Relaxed structures from a DFT study of interstitial Ti in MgO (Fm-3m)

They can include metastable forms and reference structures, such as a clean host or a free molecule. Learned potentials proposed many of the starting structures, and made any amorphous part.

A periodic cell (Mg80O80Ti, charge +2), relaxed in r2SCAN:
161
Lattice="-4.204 8.408 8.408 -8.408 8.408 -4.204 -4.204 -8.408 8.408" pbc="T T T"
O -4.195 4.189 -2.075
Mg -8.412 6.306 -2.082
O -6.307 6.302 -2.097
O -8.404 8.411 -2.08
O -4.196 2.087 0
Mg -2.089 2.096 0.008
Mg -8.421 4.203 -0.005
O -6.31 4.201 -0.005
Mg -4.199 4.195 -0.01
Mg -10.507 6.295 0.002
O -8.399 6.299 0.008
Mg -6.3 6.305 0
O -10.506 8.398 0.006
Mg -8.401 8.389 0.006
Mg -6.361 4.192 2.045
O -4.22 4.186 2.047
Mg -6.299 -0.008 2.108
O -4.202 -0.017 2.105
Mg -2.099 -0.015 2.11
Mg -4.202 2.046 2.053
O -10.506 2.108 2.105
Mg -8.411 2.105 2.103
O -6.304 2.095 2.101
O -2.099 2.085 2.093
Mg -10.506 4.2 2.103
O -8.416 4.198 2.093
O -10.504 6.291 2.102
Mg -8.405 6.286 2.103
O -6.278 6.282 2.12
Mg -10.508 8.341 2.099
O -8.384 8.366 2.121
O -10.535 10.407 2.08
Mg -8.259 10.36 2.146
Ti -10.082 12.186 2.523
Mg -4.44 4.014 3.969
Mg -6.294 -2.106 4.211
O -4.201 -2.111 4.21
O -10.515 0.011 4.221
Mg -8.414 -0.008 4.212
O -6.315 -0.02 4.207
Mg -4.206 -0.024 4.204
Mg -6.364 2.046 4.2
O -12.604 2.108 4.22
Mg -10.506 2.105 4.217
O -8.421 2.087 4.207
O -4.224 2.069 4.185
Mg -2.098 2.067 4.154
Mg -12.592 4.199 4.203
O -10.503 4.197 4.207
Mg -8.429 4.189 4.199
O -6.363 4.184 4.179
O -12.597 6.302 4.193
Mg -10.496 6.285 4.199
O -8.401 6.286 4.21
Mg -6.327 6.284 4.211
O -10.494 8.371 4.214
Mg -8.379 8.354 4.232
O -6.262 8.361 4.221
O -12.577 10.51 4.198
Mg -12.612 0.049 4.26
O -4.115 6.215 4.283
Mg -10.471 10.364 4.34
O -8.323 10.423 4.278
O -10.541 12.635 4.298
Mg -2.993 5.088 5.415
Mg -6.268 -4.209 6.338
O -4.192 -4.207 6.312
Mg -8.407 -2.102 6.317
O -6.305 -2.114 6.305
Mg -4.199 -2.113 6.305
Mg -10.506 0 6.325
O -8.41 -0.013 6.307
Mg -6.312 -0.017 6.305
O -4.202 -0.009 6.304
Mg -12.6 2.101 6.316
O -10.51 2.094 6.323
Mg -8.419 2.087 6.312
O -6.326 2.085 6.3
Mg -4.261 2.07 6.303
O -12.593 4.204 6.296
Mg -10.496 4.191 6.307
O -8.416 4.193 6.311
Mg -6.369 4.188 6.314
O -4.347 4.178 6.326
Mg -12.559 6.304 6.254
O -10.5 6.294 6.309
Mg -8.425 6.292 6.32
O -6.361 6.319 6.322
O -12.6 8.409 6.3
Mg -10.5 8.374 6.336
O -8.412 8.389 6.327
Mg -6.351 8.451 6.324
Mg -12.611 10.515 6.31
O -10.499 10.497 6.332
Mg -8.387 10.485 6.348
O -12.614 12.611 6.305
Mg -10.518 12.614 6.36
Mg -4.437 6.533 6.494
Mg -14.526 6.535 8.175
O -6.296 -4.207 8.406
O -8.402 -2.108 8.404
Mg -6.294 -2.1 8.387
O -10.502 -0.01 8.426
Mg -8.403 -0.007 8.403
O -6.298 0.006 8.393
Mg -4.2 -0.012 8.398
Mg -10.492 2.091 8.414
O -8.405 2.089 8.417
Mg -6.312 2.103 8.4
Mg -12.577 4.2 8.357
O -10.504 4.194 8.417
Mg -8.413 4.191 8.416
O -6.325 4.204 8.418
Mg -4.262 4.203 8.433
O -12.582 6.324 8.391
Mg -10.495 6.298 8.418
O -8.418 6.294 8.425
O -4.225 6.322 8.439
O -10.5 8.404 8.417
Mg -8.409 8.39 8.418
O -6.304 8.399 8.416
O -14.695 8.461 8.383
Mg -12.563 8.46 8.407
Mg -14.703 10.53 8.405
O -12.601 10.519 8.405
Mg -10.502 10.506 8.415
O -14.712 12.609 8.407
O -12.608 2.097 8.453
Mg -6.36 6.302 8.462
Mg -6.287 -4.218 10.454
Mg -8.391 -2.117 10.475
O -6.286 -2.082 10.452
Mg -10.465 -0.046 10.521
O -8.382 -0.029 10.528
Mg -6.292 0.052 10.451
O -10.47 2.075 10.531
Mg -8.391 2.095 10.515
O -6.297 2.109 10.497
O -12.508 4.231 10.483
Mg -10.447 4.199 10.515
O -8.4 4.196 10.518
Mg -6.313 4.201 10.519
O -10.508 6.298 10.518
Mg -8.41 6.299 10.527
O -6.309 6.3 10.524
O -14.689 6.437 10.533
Mg -12.583 6.358 10.513
O -12.601 8.421 10.509
Mg -14.703 8.465 10.523
O -6.274 -4.233 12.481
Mg -8.387 0.02 12.62
Mg -10.456 2.072 12.643
O -8.389 2.096 12.619
O -10.476 4.186 12.627
Mg -8.391 4.199 12.622
O -12.617 6.264 12.614
Mg -14.717 6.358 12.643
Mg -12.468 4.161 12.752
O -8.423 0.05 14.732
O -10.494 2.104 14.736
Mg -8.397 2.119 14.73

A periodic cell (Mg39O39Ti, charge +1, atomic moments summing to 2.5 μB), relaxed in r2SCAN:
79
Lattice="-6.306 4.204 6.306 -6.306 -6.306 4.204 6.306 4.204 6.306" pbc="T T T"
O -2.036 -2.153 2.056
O 0.146 0.032 2.115
Mg -1.676 0.269 2.357
O -4.24 -2.127 4.24
Mg -2.119 -2.074 4.175
O 0.004 2.111 4.196
Mg 2.116 2.09 4.185
Mg -4.199 -4.285 4.274
Mg -4.246 0.047 4.289
O -2.063 0.039 4.251
Mg 0.088 0.009 4.288
O -4.2 2.163 4.252
Mg -2.122 2.158 4.259
O 2.132 2.039 6.249
O -4.184 -4.195 6.31
Mg -6.22 -4.123 6.292
O -6.318 -2.087 6.289
Mg -4.195 -2.082 6.27
O -2.116 -2.07 6.281
Mg -6.318 0.001 6.304
O -4.208 0.027 6.29
Mg -2.098 0.016 6.308
O 0.007 0.007 6.333
O -6.283 2.095 6.297
Mg -4.204 2.134 6.303
O -2.096 2.114 6.319
Mg 0.009 2.113 6.315
O -4.202 4.199 6.321
Ti 2.8 3.508 7.705
Mg -6.393 -2.1 8.32
O -4.232 -2.087 8.262
Mg -4.207 0.082 8.315
O -8.425 -2.092 8.396
Mg -2.107 -2.125 8.374
Mg -0.099 -0.092 8.409
Mg -8.406 -0.012 8.399
O -6.297 -0.009 8.401
O -2.139 -0.017 8.403
Mg -6.285 2.102 8.393
O -4.202 2.114 8.391
Mg -2.125 2.095 8.407
O -0.075 2.064 8.429
Mg -4.164 4.199 8.418
O -2.121 4.211 8.401
Mg -0.12 4.246 8.427
Mg 1.813 1.683 8.66
O 1.754 4.544 8.72
Mg -4.487 -1.825 10.081
O -2.047 -2.138 10.445
Mg -8.43 -2.093 10.501
O -6.376 -2.077 10.465
O -8.439 0.019 10.493
Mg -2.121 -0.019 10.511
O -0.001 -0.004 10.508
Mg -6.38 0.074 10.509
O -4.239 0.063 10.463
O -6.318 2.141 10.492
Mg -4.213 2.118 10.49
O -2.133 2.089 10.505
Mg -0.08 2.125 10.548
O -4.185 4.198 10.516
Mg -2.122 4.195 10.51
O -2.107 6.299 10.479
Mg 0.003 6.304 10.48
O -0.077 4.202 10.561
Mg -2.012 6.219 12.517
Mg -8.421 0.036 12.603
O -6.38 0.074 12.581
Mg -4.246 0.111 12.623
O -2.065 0.059 12.624
Mg -6.334 2.118 12.602
O -4.218 2.117 12.597
Mg -2.123 2.116 12.597
Mg -4.192 4.181 12.614
O -2.109 4.179 12.617
Mg 0.017 8.388 12.591
O -6.325 2.085 14.699
Mg -4.222 2.079 14.722
O -4.234 4.067 14.736

A periodic cell (Mg39O39Ti, charge +3, atomic moments summing to 0.9 μB), relaxed in r2SCAN:
79
Lattice="-6.306 4.204 6.306 -6.306 -6.306 4.204 6.306 4.204 6.306" pbc="T T T"
Mg -2.126 -0.117 1.981
O -2.111 -2.142 2.073
O -0.052 -0.025 2.091
Ti -2.363 1.841 3.939
Mg -4.289 -4.183 4.169
Mg -2.104 -2.159 4.17
O -4.218 -2.133 4.166
Mg -4.317 -0.109 4.163
O -2.135 -0.051 4.169
Mg 0.017 -0.082 4.18
O -4.253 2.059 4.158
O -0.045 2.052 4.152
Mg 2.119 2.065 4.176
Mg -1.038 3.164 5.256
Mg -6.285 -4.249 6.232
O -6.315 -2.13 6.214
Mg -4.162 -2.134 6.218
Mg -6.336 0.031 6.212
O -2.15 2.057 6.246
O -4.221 -4.232 6.278
O -2.112 -2.124 6.263
Mg -2.125 -0.071 6.322
O -0.011 -0.085 6.285
O -4.222 -0.022 6.256
O -6.33 2.079 6.262
Mg -4.277 2.076 6.316
O 2.131 2.056 6.287
O -4.292 4.186 6.285
Mg 2.112 4.176 6.265
Mg 0.25 1.793 6.537
Mg -6.053 -1.866 8.089
O -8.459 -2.161 8.347
O -4.175 -2.122 8.351
Mg -2.11 -2.131 8.382
Mg -0.036 -0.089 8.432
Mg -8.432 -0.004 8.362
O -6.317 0.014 8.354
Mg -4.169 0.031 8.372
O -2.112 -0.014 8.371
Mg -6.328 2.079 8.376
O -4.215 2.092 8.375
Mg -2.122 2.08 8.412
O -0.007 2.062 8.419
Mg 2.141 2.071 8.42
Mg -4.291 4.175 8.449
O -2.147 4.181 8.425
Mg -0.03 4.184 8.397
O 2.085 4.174 8.378
Mg -2.129 -0.029 10.441
O -6.29 -2.101 10.506
O -2.124 -2.125 10.468
O -8.449 0.005 10.479
Mg -6.33 -0.001 10.466
O -4.227 -0.033 10.451
O -0.043 -0.033 10.488
O -6.329 2.07 10.476
Mg -4.226 2.068 10.477
O -2.133 2.065 10.479
Mg -0.046 2.07 10.471
O -4.232 4.176 10.504
Mg -2.13 4.179 10.483
O -0.035 4.185 10.465
O -2.128 6.281 10.487
Mg -0.068 6.288 10.471
Mg -8.723 -1.873 10.753
Mg -4.318 -0.041 12.479
Mg -2.125 2.103 12.528
Mg -8.422 0.02 12.64
O -6.345 -0.03 12.572
O -2.134 -0.046 12.558
O -4.213 2.036 12.586
Mg -6.326 2.06 12.58
Mg -4.165 4.106 12.581
O -2.107 4.163 12.582
Mg -2.11 6.269 12.568
Mg -0.043 8.37 12.585
O -6.331 2.058 14.683
Mg -4.279 2.107 14.676
O -4.23 4.173 14.685

A periodic cell (Mg39O39Ti, charge +4), relaxed in HSE06:
79
Lattice="-6.306 4.204 6.306 -6.306 -6.306 4.204 6.306 4.204 6.306" pbc="T T T"
Mg -0.015 -0.017 0.034
O -2.041 -2.083 2.136
Mg -2.057 -0.019 2.131
O 0.048 0.004 2.125
Mg -2.067 -2.071 4.224
Mg -4.138 -0.032 4.244
Mg 0.034 -0.022 4.24
O -4.173 2.008 4.242
Mg -2.068 2.032 4.19
O -4.172 -2.089 4.253
O -2.057 -0.006 4.25
O 0.017 2.092 4.277
Mg 2.139 2.079 4.251
Mg -4.448 -3.958 4.549
O -6.27 -2.126 6.342
O -2.079 -2.142 6.315
Mg -2.059 -0.083 6.337
Mg -6.194 -0.033 6.282
O -4.133 -0.004 6.343
O 0.022 -0.043 6.331
Mg -4.225 2.041 6.349
Mg 0.15 1.961 6.345
O -6.271 2.084 6.344
O 2.153 2.087 6.335
O -4.057 4.174 6.348
Mg 2.21 4.174 6.326
O 4.249 4.188 6.335
Mg -6.337 -4.229 6.411
O -4.169 -4.223 6.406
Mg -4.154 -2.064 6.408
O -2.033 2.163 6.374
O -0.038 4.149 6.374
Ti -1.843 3.969 6.55
Mg -8.034 0.259 8.18
Mg -6.216 -2.134 8.388
Mg -2.076 -2.123 8.441
O -6.184 -0.023 8.438
O -2.063 -0.032 8.427
Mg 0.003 -0.031 8.436
O -4.13 2.109 8.429
O 0.012 2.098 8.432
Mg 2.142 2.101 8.432
Mg -6.196 2.158 8.445
O -2.032 4.157 8.357
O 2.151 4.168 8.423
O -4.171 -2.124 8.464
Mg -4.142 -0.02 8.451
Mg -2.07 1.97 8.545
Mg -4.219 4.194 8.491
Mg 0.149 4.178 8.543
O -8.348 -2.144 8.558
Mg -9.521 -0.972 9.379
O -8.349 -0.136 10.546
Mg -6.216 0.04 10.541
O -4.172 -0.043 10.533
O -6.283 2.077 10.521
Mg -4.169 2.08 10.538
O -2.078 2.09 10.545
Mg -0.021 2.122 10.542
O -4.158 4.178 10.538
O 0.021 4.174 10.542
O -2.076 6.259 10.525
Mg -2.076 -0.039 10.557
O -0.01 -0.016 10.561
Mg -2.085 4.179 10.596
Mg -0.037 6.221 10.55
Mg -4.155 -0.088 12.574
O -6.274 -0.046 12.633
Mg -6.326 2.082 12.581
O -4.174 2.053 12.608
Mg -2.066 2.071 12.605
Mg -4.164 4.168 12.615
O -2.042 4.175 12.628
Mg -2.073 6.342 12.593
Mg -8.368 0.036 12.683
O -2.082 -0.008 12.66
Mg -4.454 1.758 14.475
O -6.318 2.048 14.742
O -4.257 4.254 14.671

A periodic cell (Mg39O39Ti, charge +3, net moment 1 μB), relaxed in HSE06:
79
Lattice="-6.306 4.204 6.306 -6.306 -6.306 4.204 6.306 4.204 6.306" pbc="T T T"
O -2.044 -2.078 2.125
Mg -2.058 -0.018 2.131
O 0.046 0.002 2.131
O -4.178 -2.085 4.249
Mg -2.065 -2.087 4.227
Mg -4.143 -0.03 4.24
O -2.058 -0.016 4.243
Mg 0.036 -0.023 4.241
O -4.182 2.02 4.231
Mg -2.068 2.034 4.208
O 0.023 2.086 4.271
Mg 2.135 2.08 4.251
Mg -4.441 -3.965 4.518
O -6.267 -2.124 6.342
O -2.08 -2.132 6.322
Mg -2.059 -0.055 6.339
Mg -6.202 -0.029 6.284
O -4.144 -0.009 6.34
O 0.038 -0.046 6.34
Mg -4.205 2.043 6.346
Mg 0.129 1.982 6.35
O -6.271 2.081 6.339
O 2.156 2.071 6.342
Mg -6.307 4.184 6.344
Mg 2.179 4.173 6.33
O 4.243 4.189 6.335
Mg -6.332 -4.227 6.407
O -4.179 -4.213 6.396
Mg -4.157 -2.066 6.401
O -2.049 2.074 6.356
O -4.136 4.169 6.354
O 0.049 4.166 6.356
Ti -1.841 3.963 6.556
Mg -8.07 0.252 8.179
Mg -6.22 -2.13 8.408
Mg -2.08 -2.119 8.44
O -6.199 -0.011 8.428
Mg -4.144 -0.017 8.449
O -2.063 -0.032 8.437
Mg 0.006 -0.031 8.438
O -4.138 2.103 8.433
O 0.03 2.082 8.441
Mg 2.144 2.099 8.434
Mg -6.201 2.152 8.442
O -2.049 4.174 8.446
O 2.152 4.168 8.433
O -8.343 -2.147 8.477
O -4.167 -2.122 8.457
Mg -2.064 1.99 8.525
Mg -4.201 4.194 8.488
Mg 0.128 4.173 8.52
Mg -9.466 -1.029 9.436
Mg -6.22 0.019 10.538
O -4.167 -0.034 10.532
O -6.277 2.078 10.521
Mg -4.168 2.079 10.536
O -2.077 2.082 10.549
Mg -0.023 2.124 10.546
O -4.166 4.179 10.542
O 0.031 4.176 10.542
Mg -0.032 6.225 10.546
O -2.078 6.273 10.53
O -8.347 -0.057 10.552
Mg -2.079 -0.036 10.555
O -0.014 -0.012 10.56
Mg -2.083 4.179 10.566
Mg -4.159 -0.084 12.58
O -6.272 -0.037 12.637
Mg -6.328 2.08 12.579
O -4.179 2.057 12.602
Mg -2.064 2.069 12.619
Mg -4.162 4.169 12.615
O -2.045 4.184 12.611
Mg -2.071 6.344 12.589
Mg -8.372 0.02 12.682
O -2.081 -0.017 12.659
Mg -4.447 1.79 14.48
O -6.322 2.054 14.736
O -4.213 4.214 14.709

A periodic cell (Mg39O39Ti, charge +2), relaxed in HSE06:
79
Lattice="-6.306 4.204 6.306 -6.306 -6.306 4.204 6.306 4.204 6.306" pbc="T T T"
Mg -2.017 -0.062 2.028
O -2.11 -2.095 2.13
O 0.028 -0.022 2.116
Ti -3.146 2.085 3.159
Mg -4.207 -4.219 4.189
O -4.184 -2.09 4.2
Mg -2.119 -2.109 4.201
Mg 0.072 -0.036 4.189
O -2.141 0.194 4.162
O 0.204 2.086 4.247
Mg 2.168 2.084 4.212
Mg -4.291 -0.06 4.282
O -4.463 2.09 4.436
Mg -1.57 2.088 4.717
Mg -6.2 -4.224 6.272
O -4.183 -4.218 6.292
O -6.273 -2.11 6.295
Mg -4.195 -2.115 6.306
O -2.123 -2.079 6.272
Mg -6.324 0.002 6.301
O -4.211 -0.01 6.319
O 0.015 -0.002 6.292
O -4.209 4.189 6.32
O -0.002 4.186 6.302
O 4.205 4.189 6.287
Mg -2.122 -0.016 6.36
O -6.368 2.089 6.354
Mg -4.245 2.095 6.393
O 2.157 2.112 6.368
Mg -2.142 4.19 6.367
O -2.053 2.089 6.49
Mg 0.175 2.098 6.47
O -8.455 -2.333 8.353
Mg -6.233 -2.112 8.366
O -4.179 -2.115 8.386
Mg -2.106 -2.11 8.4
Mg -8.45 -0.019 8.362
O -6.373 -0.045 8.36
Mg -4.211 -0.016 8.352
O -2.085 -0.014 8.398
Mg 0.005 -0.013 8.408
Mg -6.314 2.086 8.403
O -4.224 2.086 8.414
Mg 2.143 2.093 8.45
Mg -4.202 4.183 8.411
O -2.129 4.188 8.425
Mg -0.073 4.184 8.443
Mg -2.099 2.088 8.459
O 0.066 2.117 8.452
O 2.148 4.404 8.459
Mg -6.478 -0.027 10.345
O -4.259 -0.018 10.322
Mg -4.167 -2.117 10.445
O -8.464 -0.04 10.443
Mg -2.064 -0.023 10.416
O 0.059 -0.017 10.456
O -6.325 2.077 10.518
Mg -4.188 2.089 10.451
O -2.098 2.083 10.491
Mg 0.015 2.07 10.51
O -4.184 4.152 10.538
Mg -2.113 4.186 10.504
O -0.034 4.183 10.515
O -2.125 6.291 10.518
Mg -0.11 6.297 10.538
Mg -4.732 -0.012 12.1
O -1.85 -0.014 12.371
Mg -2.018 2.13 12.528
Mg -8.475 -0.012 12.598
O -6.51 -0.014 12.561
O -4.168 1.883 12.648
Mg -6.38 2.11 12.62
Mg -4.189 4.177 12.609
O -2.124 4.162 12.611
Mg -2.101 6.29 12.621
Mg -0.001 8.394 12.609
O -6.337 2.096 14.693
O -4.198 4.168 14.681
Mg -4.291 2.133 14.782

A periodic cell (Mg39O39Ti, charge +1, net moment 3 μB), relaxed in HSE06:
79
Lattice="-6.306 4.204 6.306 -6.306 -6.306 4.204 6.306 4.204 6.306" pbc="T T T"
O -2.045 -2.17 2.145
Mg -1.936 -0.17 2.109
O 0.061 -0.064 2.143
Mg -4.202 -4.226 4.205
O -4.187 -2.157 4.241
Mg -2.1 -2.155 4.235
O -2.044 -0.06 4.24
Mg 0.046 -0.006 4.233
O 0.058 2.083 4.237
Mg 2.131 2.093 4.228
Mg -4.214 -0.163 4.349
Mg -1.936 2.106 4.349
O -4.249 2.146 4.418
O -8.172 -4.167 6.268
Mg -6.225 -4.217 6.308
O -4.186 -4.217 6.32
O -6.268 -2.101 6.309
Mg -4.2 -2.139 6.345
O -2.142 -2.094 6.331
Mg -6.306 -0.011 6.312
O -4.195 -0.025 6.345
Mg -2.12 0.02 6.34
O -0.01 0.034 6.325
O -6.313 2.09 6.339
O -2.072 2.091 6.345
O 2.128 2.073 6.314
Mg -6.283 4.189 6.315
O -4.2 4.21 6.328
Mg -2.13 4.169 6.327
O -0.012 4.177 6.298
Mg 2.108 4.174 6.319
Mg -4.209 2.104 6.363
Mg 0.046 2.098 6.352
O 4.22 4.184 6.355
O -8.394 -2.138 8.413
Mg -6.277 -2.141 8.381
O -4.194 -2.134 8.425
Mg -8.435 -0.039 8.368
O -6.317 -0.037 8.374
Mg -4.181 -0.034 8.381
O -2.081 -0.018 8.418
Mg -6.261 2.042 8.406
Mg 2.114 2.023 8.428
O -4.178 2.103 8.385
Mg -2.053 2.085 8.403
O 0.005 2.072 8.43
O 2.064 3.972 8.377
Mg -4.18 4.226 8.386
O -2.099 4.182 8.419
Mg 0.001 4.18 8.418
Mg -2.122 -2.117 8.464
Mg 0.01 0.009 8.451
Ti 2.649 5.764 8.941
Mg -6.493 -0.15 10.327
Mg -4.055 2.282 10.335
O -4.186 -0.023 10.357
O -8.445 -0.033 10.492
Mg -2.072 -0.011 10.516
O 0.033 -0.022 10.512
O -2.072 2.11 10.501
Mg 0.013 2.073 10.524
O -4.177 4.235 10.492
Mg -2.053 4.227 10.517
O 0.033 4.193 10.521
O -2.092 6.304 10.538
Mg 0.001 6.307 10.534
O -6.188 1.974 10.624
Mg -4.961 0.748 11.86
Mg -8.447 -0.019 12.635
O -6.472 -0.015 12.623
Mg -2.071 2.097 12.606
O -4.189 2.26 12.615
Mg -4.185 4.237 12.614
O -2.081 4.196 12.606
Mg -2.084 6.281 12.623
Mg -6.496 2.284 12.749
O -6.321 2.11 14.734
Mg -4.204 2.097 14.727
O -4.198 4.187 14.721

A periodic cell (Mg39O39Ti, net moment 2 μB), relaxed in HSE06:
79
Lattice="-6.306 4.204 6.306 -6.306 -6.306 4.204 6.306 4.204 6.306" pbc="T T T"
Mg -2.007 -0.092 2.021
O -2.079 -2.158 2.092
O 0.055 -0.035 2.076
Ti -3.542 1.432 3.49
O -1.998 -0.088 4.124
Mg -4.205 -4.241 4.199
O -4.22 -2.252 4.229
Mg -2.086 -2.124 4.181
Mg 0.032 -0.015 4.173
O 0.156 2.119 4.222
Mg 2.154 2.082 4.21
Mg -4.476 -0.417 4.463
O -4.551 2.444 4.515
Mg -1.683 2.35 4.46
Mg -2.12 0.028 6.24
Mg -6.269 -4.251 6.282
O -4.184 -4.224 6.317
O -6.293 -2.136 6.306
O -2.127 -2.091 6.282
Mg -6.372 -0.007 6.341
O -0.004 0.031 6.279
O -6.367 2.074 6.35
O 2.137 2.067 6.299
O 0.034 4.203 6.305
Mg 2.142 4.177 6.3
O 4.225 4.172 6.263
Mg -4.188 -2.198 6.375
O -4.239 -0.082 6.378
Mg -4.207 2.11 6.366
O -2.009 2.138 6.383
Mg 0.101 2.101 6.39
O 2.185 4.072 8.333
O -4.166 -2.12 8.419
Mg -2.098 -2.081 8.393
O -8.317 -2.031 8.431
Mg -6.204 -2.042 8.396
Mg -8.411 -0.003 8.384
O -6.298 -0.001 8.391
Mg -4.176 -0.001 8.383
O -2.1 0.014 8.382
Mg -0.015 -0.001 8.39
Mg -6.296 2.087 8.393
O -4.182 2.11 8.381
Mg -2.068 2.1 8.411
O 0.035 2.089 8.437
Mg 2.14 2.058 8.41
Mg -4.184 4.216 8.39
O -2.078 4.201 8.422
Mg 0.063 4.212 8.43
Mg -6.389 -0.016 10.413
O -4.218 0.004 10.372
Mg -4.189 2.176 10.405
Mg -2.092 -0.051 10.488
O -8.419 -0.002 10.487
O 0.008 -0.037 10.482
Mg -0.08 1.991 10.512
O -6.274 2.073 10.49
O -2.126 2.056 10.502
O -0.088 4.108 10.54
O -4.185 4.207 10.473
Mg -2.111 4.171 10.508
O -2.104 6.292 10.496
Mg -0.096 6.311 10.502
O -10.481 -2.053 10.553
Mg -8.401 -2.065 10.565
Mg -4.524 0.315 12.191
O -1.98 -0.087 12.531
O -6.415 0.033 12.524
O -4.243 2.203 12.52
Mg -8.424 -0.006 12.593
Mg -2.115 2.028 12.623
Mg -6.382 2.181 12.604
Mg -4.197 4.211 12.58
O -2.118 4.171 12.603
Mg -2.101 6.281 12.606
Mg 0.027 8.379 12.569
O -6.37 2.166 14.671
Mg -4.21 2.189 14.698
O -4.202 4.198 14.689

A periodic cell (Mg39O39Ti, charge +1, net moment 1 μB), relaxed in HSE06:
79
Lattice="-6.306 4.204 6.306 -6.306 -6.306 4.204 6.306 4.204 6.306" pbc="T T T"
O -2.046 -2.174 2.139
Mg -1.933 -0.173 2.123
O 0.063 -0.062 2.132
Mg -4.204 -4.226 4.205
O -4.185 -2.175 4.239
Mg -2.068 -2.18 4.243
Mg 0.075 -0.037 4.239
O 0.081 2.078 4.232
Mg 2.133 2.095 4.226
O -1.942 -0.16 4.289
Mg -4.17 -0.223 4.362
Mg -1.865 2.053 4.371
O -4.374 2.256 4.39
Mg -6.24 -4.232 6.302
O -4.193 -4.22 6.314
Mg -4.202 -2.154 6.348
O -6.29 -2.123 6.304
O -2.146 -2.108 6.344
Mg -6.312 -0.013 6.3
O -4.194 -0.02 6.331
Mg -2.102 0.003 6.343
O 0.007 0.047 6.342
O -6.322 2.088 6.338
Mg -4.221 2.114 6.346
O -2.079 2.088 6.337
O 2.133 2.094 6.329
Mg -6.293 4.191 6.307
Mg -2.131 4.168 6.317
O 0.001 4.178 6.303
Mg 2.126 4.199 6.315
O 4.223 4.179 6.341
Mg 0.063 2.106 6.363
O -8.397 -2.162 8.401
Mg -6.276 -2.139 8.376
O -4.197 -2.131 8.414
Mg -8.432 -0.039 8.363
O -6.321 -0.044 8.36
Mg -4.184 -0.026 8.364
O -2.083 -0.003 8.409
Mg -6.262 2.041 8.402
Mg 2.13 2.043 8.432
O -4.178 2.108 8.37
Mg -2.054 2.09 8.397
O 0.025 2.102 8.434
O 2.166 4.047 8.409
Mg -4.184 4.225 8.379
O -2.101 4.179 8.415
Mg 0.006 4.21 8.421
Mg -2.125 -2.11 8.456
Mg 0.005 0.021 8.45
Ti 2.638 5.8 9.12
Mg -6.484 -0.145 10.323
O -4.187 -0.022 10.326
Mg -4.066 2.273 10.329
O -10.509 -2.086 10.527
O -8.443 -0.044 10.48
Mg -2.094 -0.025 10.506
O 0.016 -0.016 10.518
O -2.079 2.099 10.505
Mg 0.002 2.072 10.523
O -4.17 4.235 10.487
Mg -2.06 4.219 10.515
O 0.045 4.191 10.513
O -2.107 6.297 10.538
Mg -0.059 6.324 10.528
O -6.171 1.958 10.607
Mg -4.939 0.723 11.861
O -1.932 -0.061 12.585
Mg -8.46 -0.021 12.629
O -6.504 0.003 12.606
Mg -2.1 2.089 12.607
O -4.214 2.291 12.602
O -2.085 4.194 12.603
Mg -4.186 4.253 12.615
Mg -2.085 6.285 12.625
Mg -6.484 2.28 12.743
O -6.347 2.138 14.736
Mg -4.226 2.153 14.722
O -4.197 4.204 14.724

A periodic cell (Mg39O39Ti, charge +4), relaxed in DD-RSH-CAM:
79
Lattice="-6.306 4.204 6.306 -6.306 -6.306 4.204 6.306 4.204 6.306" pbc="T T T"
Mg -0.023 -0.018 0.034
O -2.038 -2.086 2.135
Mg -2.055 -0.023 2.132
O 0.053 0.002 2.125
Mg -2.066 -2.063 4.222
Mg -4.137 -0.032 4.245
Mg 0.035 -0.021 4.243
O -4.174 2.004 4.24
Mg -2.067 2.027 4.194
Mg 2.139 2.079 4.25
O -4.169 -2.091 4.257
O -2.058 -0.009 4.25
O 0.016 2.091 4.272
Mg -4.453 -3.951 4.562
O -6.273 -2.125 6.348
O -2.077 -2.14 6.314
Mg -2.059 -0.081 6.339
Mg -6.189 -0.033 6.28
O -4.132 -0.005 6.343
O 0.018 -0.042 6.328
Mg 0.149 1.963 6.344
O -6.264 2.086 6.342
O 2.154 2.09 6.33
O -4.04 4.178 6.345
Mg 2.209 4.172 6.325
O 4.245 4.187 6.334
Mg -6.34 -4.231 6.415
O -4.169 -4.22 6.409
Mg -4.153 -2.06 6.412
Mg -4.221 2.037 6.352
O -2.031 2.178 6.379
O -0.055 4.144 6.377
Ti -1.855 3.979 6.541
Mg -8.022 0.263 8.173
O -2.03 4.156 8.342
Mg -6.213 -2.136 8.391
Mg -2.073 -2.123 8.441
O -6.183 -0.02 8.437
O -2.062 -0.032 8.43
Mg 0.003 -0.024 8.433
O -4.133 2.11 8.432
O 0.014 2.097 8.437
Mg 2.136 2.102 8.428
Mg -6.191 2.162 8.446
O 2.152 4.165 8.422
O -4.169 -2.123 8.464
Mg -4.143 -0.019 8.454
Mg -2.069 1.972 8.546
Mg -4.215 4.193 8.496
Mg 0.148 4.175 8.542
O -8.353 -2.141 8.577
Mg -9.537 -0.958 9.364
O -8.353 -0.155 10.539
Mg -6.213 0.036 10.543
O -4.17 -0.046 10.535
O -6.284 2.073 10.522
Mg -4.167 2.08 10.54
O -2.076 2.09 10.547
Mg -0.022 2.125 10.541
O -4.155 4.176 10.54
O 0.021 4.173 10.543
Mg -0.039 6.216 10.548
O -2.074 6.257 10.527
Mg -2.073 -0.039 10.558
O -0.008 -0.018 10.566
Mg -2.085 4.179 10.597
Mg -4.156 -0.096 12.57
O -6.275 -0.045 12.632
Mg -6.326 2.082 12.578
O -4.172 2.051 12.61
Mg -2.066 2.068 12.6
Mg -4.168 4.17 12.615
O -2.041 4.175 12.626
Mg -2.072 6.342 12.591
Mg -8.366 0.035 12.687
O -2.081 -0.011 12.664
Mg -4.459 1.743 14.468
O -6.315 2.047 14.741
O -4.267 4.264 14.66
